Relaxed structures from a DFT study of interstitial N in As2Se3 (P21/c)

They can include metastable forms and reference structures, such as a clean host or a free molecule. Learned potentials proposed many of the starting structures, and made any amorphous part.

A periodic cell (As24NSe36, charge -3), relaxed in HSE06:
61
Lattice="0 9.9959 0 0.1042 0 12.0943 12.9675 0 0.0064" pbc="T T T"
As 8.155 6.934 0.109
As 4.041 7.026 0.106
As 12.47 5.659 0.988
Se 12.923 8.1 1.168
Se 8.784 8.926 1.239
Se 4.585 9.08 1.185
Se 2.04 2.115 1.41
Se 10.578 2.113 1.47
Se 6.185 2.271 1.457
Se 2.749 6.025 1.823
Se 6.584 6.123 1.822
Se 10.179 5.739 1.935
N 0.196 4.991 2.457
As 1.649 7.977 2.805
As 10.227 7.9 2.899
As 6.07 8.214 2.867
As 0.35 3.342 3.032
As 4.777 3.189 3.209
As 9.233 3.045 3.276
Se 4.203 1.048 4.11
Se 8.542 0.928 4.218
Se 0.144 0.591 4.49
Se 0.467 6.871 4.597
Se 4.654 7.203 4.57
Se 8.753 7.132 4.667
Se 6.413 3.886 4.849
Se 10.858 3.631 4.924
Se 1.964 3.904 4.85
As 2.559 1.799 5.75
As 11.519 1.5 5.925
As 7.035 1.831 5.888
As 10.315 8.227 6.188
As 1.599 8.291 6.205
As 6.046 8.356 6.211
Se 10.823 6.166 7.244
Se 2.42 6.28 7.26
Se 6.704 6.345 7.283
Se 4.125 2.962 7.399
Se 8.46 2.989 7.495
Se 12.798 2.812 7.567
Se 8.848 9.218 7.845
Se 12.976 8.973 7.893
Se 4.503 9.181 7.884
As 3.945 7.083 8.91
As 8.318 7.167 8.94
As 12.331 6.922 9.026
As 2.819 1.919 9.112
As 7.02 2.07 9.219
As 11.447 1.782 9.287
Se 2.154 3.984 10.101
Se 10.902 3.934 10.234
Se 6.453 4.173 10.218
Se 10.961 7.927 10.604
Se 2.527 7.984 10.639
Se 6.895 8.216 10.592
Se 4.404 1.244 10.812
Se 13.019 0.968 10.918
Se 8.549 1.253 10.912
As 0.746 3.048 11.846
As 4.862 3.319 11.873
As 9.307 3.28 11.913

A periodic cell (As24NSe36, charge -2, net moment 1 μB), relaxed in HSE06:
61
Lattice="0 9.9959 0 0.1042 0 12.0943 12.9675 0 0.0064" pbc="T T T"
As 8.204 6.856 0.111
As 4.03 6.973 0.118
As 12.603 5.841 0.834
Se 0.044 8.25 1.148
Se 8.845 8.855 1.226
Se 4.611 9.01 1.189
Se 1.86 2.124 1.444
Se 10.53 2.07 1.498
Se 6.156 2.196 1.465
Se 6.63 6.06 1.828
Se 10.424 5.695 1.944
Se 2.7 6.061 1.938
N 0.529 5.132 2.261
As 10.323 7.884 2.882
As 1.68 8.106 2.861
As 6.132 8.156 2.869
As 0.417 3.466 2.989
As 4.762 3.152 3.205
As 9.165 3.034 3.269
Se 4.13 1.036 4.126
Se 8.482 0.923 4.212
Se 0.05 0.773 4.346
Se 0.459 6.997 4.614
Se 8.848 7.079 4.63
Se 4.692 7.174 4.569
Se 1.984 3.963 4.814
Se 10.735 3.677 4.941
Se 6.354 3.861 4.872
As 2.484 1.829 5.739
As 11.452 1.558 5.888
As 6.984 1.803 5.897
As 10.358 8.213 6.184
As 1.652 8.33 6.243
As 6.095 8.31 6.221
Se 10.914 6.163 7.238
Se 2.434 6.289 7.242
Se 6.743 6.282 7.268
Se 4.013 2.966 7.428
Se 8.409 2.946 7.515
Se 12.733 2.833 7.565
Se 8.857 9.156 7.838
Se 0.068 9.013 7.91
Se 4.559 9.131 7.904
As 3.98 7.028 8.904
As 8.367 7.092 8.922
As 12.393 6.95 9.035
As 2.705 1.928 9.146
As 11.344 1.785 9.245
As 6.984 2.009 9.241
Se 2.042 3.991 10.149
Se 10.815 3.926 10.224
Se 6.433 4.117 10.236
Se 2.562 7.95 10.639
Se 11.021 7.935 10.62
Se 6.928 8.096 10.606
Se 12.905 0.977 10.905
Se 4.285 1.238 10.858
Se 8.518 1.201 10.928
As 0.577 3.059 11.836
As 9.263 3.229 11.934
As 4.855 3.3 11.897

A periodic cell (As24NSe36, charge -2, net moment 1 μB), relaxed in HSE06:
61
Lattice="0 9.9959 0 0.1042 0 12.0943 12.9675 0 0.0064" pbc="T T T"
As 8.165 6.863 0.126
As 4.007 6.987 0.121
As 12.586 5.835 0.854
Se 0.015 8.233 1.166
Se 8.835 8.852 1.237
Se 4.557 9.027 1.2
Se 1.922 2.155 1.428
Se 10.553 2.07 1.478
Se 6.182 2.226 1.453
Se 6.598 6.071 1.848
Se 2.657 6.053 1.936
Se 10.418 5.683 1.96
N 0.524 5.142 2.293
As 10.295 7.871 2.9
As 1.651 8.096 2.88
As 6.086 8.176 2.872
As 0.446 3.435 2.983
As 4.799 3.178 3.205
As 9.203 3.03 3.264
Se 4.173 1.054 4.116
Se 8.5 0.927 4.214
Se 0.108 0.745 4.346
Se 0.439 6.976 4.629
Se 8.8 7.079 4.632
Se 4.662 7.19 4.58
Se 1.99 3.954 4.816
Se 10.781 3.646 4.941
Se 6.4 3.872 4.867
As 2.528 1.829 5.739
As 11.493 1.526 5.879
As 7.006 1.811 5.9
As 10.322 8.205 6.183
As 6.068 8.327 6.229
As 1.613 8.333 6.251
Se 10.86 6.156 7.242
Se 2.415 6.3 7.249
Se 6.715 6.303 7.282
Se 4.046 2.983 7.421
Se 8.45 2.95 7.508
Se 12.766 2.803 7.555
Se 8.844 9.171 7.847
Se 12.977 8.995 7.92
Se 4.536 9.144 7.919
As 3.956 7.042 8.916
As 8.346 7.104 8.93
As 12.35 6.926 9.031
As 2.74 1.933 9.138
As 11.38 1.768 9.245
As 7.017 2.026 9.232
Se 2.058 3.998 10.127
Se 10.855 3.912 10.214
Se 6.466 4.14 10.216
Se 10.986 7.907 10.633
Se 2.532 7.96 10.649
Se 6.911 8.109 10.617
Se 4.325 1.263 10.847
Se 12.949 0.977 10.902
Se 8.544 1.208 10.92
As 0.609 3.065 11.827
As 9.288 3.24 11.924
As 4.89 3.328 11.881

A periodic cell (As24NSe36, charge -1), relaxed in DD-RSH-CAM:
61
Lattice="0 9.9959 0 0.1042 0 12.0943 12.9675 0 0.0064" pbc="T T T"
As 3.775 6.741 0.058
As 8.213 6.732 0.16
As 12.461 6.739 0.176
Se 4.415 8.762 1.101
Se 0.18 8.76 1.191
Se 8.816 8.781 1.216
Se 1.878 1.996 1.446
Se 10.506 2.05 1.449
Se 6.208 2.077 1.47
Se 2.244 5.857 1.715
Se 6.578 5.915 1.738
Se 10.956 5.939 1.906
As 1.8 7.935 2.814
As 5.848 7.915 2.879
As 10.341 8.022 2.925
As 9.156 3.13 3.147
As 0.488 3.007 3.16
As 4.791 3.082 3.17
Se 12.832 0.915 4.159
Se 4.279 0.962 4.183
Se 8.551 1.062 4.182
Se 4.43 6.843 4.405
Se 0.353 6.997 4.528
Se 8.936 6.994 4.616
Se 2.038 3.769 4.837
Se 10.753 3.826 4.812
Se 6.31 3.945 4.823
As 2.72 1.728 5.86
As 11.313 1.755 5.851
As 7.066 1.942 5.866
As 1.763 8.169 6.137
As 6.118 8.468 6.278
As 10.264 8.019 6.449
Se 6.658 6.33 7.145
Se 11.235 5.992 7.232
Se 2.402 6.152 7.21
Se 12.768 2.839 7.486
Se 4.075 2.937 7.488
Se 8.407 3.158 7.5
Se 7.985 9.607 7.542
N 9.114 8.195 7.897
Se 0.248 8.976 7.87
Se 4.388 9.153 7.879
As 8.365 6.726 8.806
As 12.7 6.886 8.93
As 3.935 7.024 8.853
As 2.752 1.907 9.234
As 11.376 1.872 9.216
As 7.029 2.067 9.195
Se 2.119 4.003 10.217
Se 10.8 3.981 10.194
Se 6.478 4.146 10.284
Se 7.106 7.901 10.494
Se 11.213 7.874 10.587
Se 2.489 7.954 10.558
Se 8.557 1.186 10.846
Se 12.93 1.121 10.893
Se 4.371 1.212 10.871
As 0.6 3.173 11.912
As 9.251 3.21 11.889
As 4.946 3.264 11.937

A periodic cell (As24NSe36, charge -3), relaxed in DD-RSH-CAM:
61
Lattice="0 9.9959 0 0.1042 0 12.0943 12.9675 0 0.0064" pbc="T T T"
As 8.158 6.934 0.111
As 4.04 7.028 0.108
As 12.474 5.65 0.995
Se 12.92 8.091 1.168
Se 8.786 8.925 1.241
Se 4.585 9.082 1.187
Se 2.035 2.122 1.412
Se 10.578 2.115 1.47
Se 6.184 2.271 1.456
Se 2.749 6.026 1.822
Se 6.584 6.126 1.821
Se 10.182 5.739 1.934
N 0.199 4.994 2.462
As 1.645 7.974 2.805
As 10.229 7.899 2.9
As 6.07 8.216 2.868
As 0.347 3.349 3.028
As 4.78 3.191 3.207
As 9.235 3.047 3.276
Se 4.202 1.052 4.109
Se 8.542 0.93 4.217
Se 0.148 0.594 4.49
Se 0.466 6.872 4.599
Se 4.655 7.202 4.569
Se 8.754 7.13 4.667
Se 1.96 3.906 4.847
Se 6.413 3.887 4.847
Se 10.861 3.632 4.922
As 2.557 1.802 5.747
As 11.52 1.503 5.923
As 7.035 1.834 5.886
As 10.314 8.224 6.19
As 1.599 8.288 6.206
As 6.046 8.354 6.212
Se 10.821 6.165 7.247
Se 2.419 6.279 7.262
Se 6.704 6.345 7.285
Se 4.123 2.965 7.397
Se 8.459 2.989 7.495
Se 12.796 2.813 7.566
Se 8.849 9.216 7.847
Se 12.975 8.971 7.891
Se 4.504 9.179 7.885
As 3.944 7.082 8.911
As 8.316 7.167 8.941
As 12.329 6.922 9.027
As 2.82 1.919 9.109
As 7.02 2.069 9.218
As 11.449 1.781 9.287
Se 2.151 3.981 10.1
Se 10.904 3.932 10.235
Se 6.452 4.171 10.216
Se 10.964 7.93 10.606
Se 2.528 7.985 10.64
Se 6.898 8.218 10.595
Se 4.403 1.244 10.81
Se 13.019 0.964 10.917
Se 8.549 1.253 10.911
As 0.744 3.045 11.843
As 4.862 3.317 11.871
As 9.307 3.278 11.911

A periodic cell (As24NSe36, charge -2, net moment 1 μB), relaxed in DD-RSH-CAM:
61
Lattice="0 9.9959 0 0.1042 0 12.0943 12.9675 0 0.0064" pbc="T T T"
As 8.197 6.859 0.114
As 4.037 6.966 0.126
As 12.614 5.839 0.834
Se 0.043 8.236 1.163
Se 8.866 8.848 1.225
Se 4.613 9.015 1.182
Se 1.862 2.14 1.434
Se 10.525 2.065 1.487
Se 6.148 2.204 1.463
Se 6.642 6.051 1.838
Se 2.703 6.068 1.942
Se 10.448 5.685 1.951
N 0.521 5.135 2.269
As 10.326 7.874 2.893
As 1.689 8.101 2.87
As 6.127 8.154 2.859
As 0.425 3.458 2.975
As 4.756 3.16 3.204
As 9.171 3.04 3.263
Se 4.12 1.042 4.118
Se 8.479 0.938 4.213
Se 0.065 0.771 4.339
Se 0.466 7.002 4.626
Se 8.835 7.074 4.626
Se 4.699 7.174 4.565
Se 1.977 3.966 4.808
Se 10.736 3.659 4.946
Se 6.353 3.858 4.869
As 2.483 1.836 5.739
As 11.462 1.547 5.886
As 6.976 1.801 5.9
As 10.343 8.216 6.182
As 6.09 8.311 6.222
As 1.655 8.337 6.253
Se 10.909 6.168 7.232
Se 2.434 6.293 7.245
Se 6.751 6.285 7.268
Se 4.005 2.971 7.429
Se 8.405 2.943 7.515
Se 12.729 2.827 7.563
Se 8.857 9.167 7.841
Se 13.018 9.012 7.913
Se 4.57 9.14 7.915
As 3.984 7.035 8.905
As 8.37 7.095 8.92
As 12.388 6.945 9.027
As 2.696 1.924 9.145
As 6.989 2.01 9.246
As 11.357 1.784 9.258
Se 2.03 3.989 10.142
Se 10.807 3.925 10.22
Se 6.423 4.119 10.225
Se 2.571 7.95 10.647
Se 11.02 7.927 10.623
Se 6.932 8.095 10.605
Se 12.908 0.962 10.916
Se 4.279 1.241 10.852
Se 8.527 1.199 10.927
As 0.565 3.06 11.824
As 9.254 3.235 11.933
As 4.852 3.303 11.89

A periodic cell (As24NSe36, charge -2, net moment 1 μB), relaxed in DD-RSH-CAM:
61
Lattice="0 9.9959 0 0.1042 0 12.0943 12.9675 0 0.0064" pbc="T T T"
As 8.166 6.864 0.127
As 4.005 6.986 0.126
As 12.594 5.833 0.855
Se 0.012 8.228 1.168
Se 8.84 8.85 1.24
Se 4.562 9.029 1.198
Se 1.916 2.167 1.431
Se 10.55 2.069 1.478
Se 6.18 2.226 1.451
Se 6.599 6.074 1.848
Se 2.659 6.055 1.931
Se 10.428 5.681 1.959
N 0.513 5.142 2.301
As 10.299 7.868 2.901
As 1.652 8.092 2.878
As 6.085 8.177 2.872
As 0.443 3.436 2.983
As 4.8 3.179 3.204
As 9.205 3.032 3.264
Se 4.171 1.057 4.115
Se 8.498 0.93 4.213
Se 0.111 0.75 4.344
Se 0.44 6.978 4.632
Se 8.802 7.076 4.631
Se 4.664 7.189 4.579
Se 1.988 3.955 4.814
Se 10.779 3.647 4.943
Se 6.4 3.874 4.866
As 2.528 1.832 5.737
As 11.494 1.528 5.876
As 7.005 1.813 5.899
As 10.322 8.203 6.183
As 6.067 8.325 6.229
As 1.615 8.331 6.253
Se 10.859 6.156 7.244
Se 2.416 6.299 7.252
Se 6.716 6.303 7.283
Se 4.043 2.986 7.42
Se 8.448 2.949 7.508
Se 12.764 2.803 7.554
Se 8.846 9.169 7.848
Se 12.976 8.994 7.918
Se 4.538 9.142 7.92
As 3.955 7.042 8.919
As 8.345 7.103 8.931
As 12.349 6.927 9.032
As 2.74 1.933 9.136
As 11.38 1.767 9.243
As 7.017 2.024 9.232
Se 2.054 3.996 10.124
Se 10.856 3.908 10.214
Se 6.465 4.138 10.214
Se 10.99 7.908 10.637
Se 6.915 8.111 10.618
Se 2.533 7.961 10.651
Se 4.322 1.263 10.845
Se 12.948 0.976 10.902
Se 8.545 1.207 10.919
As 0.604 3.065 11.823
As 9.288 3.239 11.923
As 4.89 3.327 11.878
